Computed properties of Pd4Si (Cmmm)

The starting structure is a calculated one from the Alexandria database (agm005545249).

How was it computed?
Structure relaxed by r2SCAN in our DFT code. Relaxed separately: the hybrid HSE06 (our DFT code), PBEsol (our DFT code) and the machine-learned potential PET-OMat-S.

Computing times, on virtual CPUs of a shared AMD EPYC server
Method | k-points | One run
r2SCAN (our DFT code) | 10×10×9 | 48 s on 1 CPU
r2SCAN (VASP) | 10×10×9 | not given
PBEsol (our DFT code) | 10×10×9 | 38 s on 1 CPU
r2SCAN+rVV10 (our DFT code) | 10×10×9 | 27 s on 1 CPU
TM (VASP) | 10×10×9 | not given
HSE06 (our DFT code) | 8×8×7 | 44 s on 4 CPUs
PET-OMat-S | n/a | under 1 s on 1 CPU
One run is the wall time to compute the 5-atom cell from scratch, at fixed geometry with those k-points, plus any analysis of its bands, orbitals and charges, which differs between methods.

HSE06 tends to make a metal's bands too wide and its moments too large, so a GGA is often nearer to measurement. The density of states is a broadened average over interpolated bands, and can be 20% or more from the value at the Fermi level itself.

Where are the atoms?
The crystal is orthorhombic (Cmmm). Its primitive cell in extended XYZ format, in Å:
5
Lattice="1.9915 -4.9129 0 1.9915 4.9129 0 0 0 3.8723" pbc="T T T"
Si 0 0 0
Pd 1.991 -1.406 0
Pd 1.991 1.406 0
Pd 1.991 -3.486 1.936
Pd 1.991 3.486 1.936

What does the calculation predict?
Property | Method and value
Formation energy (eV/atom) | r2SCAN gives −0.481, HSE06 gives −0.618, PBEsol gives −0.484, PET-OMat-S gives −0.469
Volume per atom (Å³) | r2SCAN gives 15.15, HSE06 gives 15.12, PBEsol gives 14.86, PET-OMat-S gives 15.55
Bulk modulus (GPa) | HSE06 gives 169, PBEsol gives 188, PET-OMat-S gives 152
Density of states at E_F (states/eV per atom) | r2SCAN gives 0.38, HSE06 gives 0.27, PBEsol gives 0.43
Shear modulus (GPa) | HSE06 gives 55, PBEsol gives 61, PET-OMat-S gives 46
Debye temperature from elasticity (K) | HSE06 gives 317, PBEsol gives 335, PET-OMat-S gives 294
Highest phonon at Γ (cm⁻¹) | r2SCAN gives 360, HSE06 gives 361, PBEsol gives 366, PET-OMat-S gives 339

It has no band gap in r2SCAN, and the states at the Fermi level are mainly Pd d. It has none in HSE06 either.

What is known of its stability?
At 0 K, r2SCAN finds no imaginary vibration at the zone centre.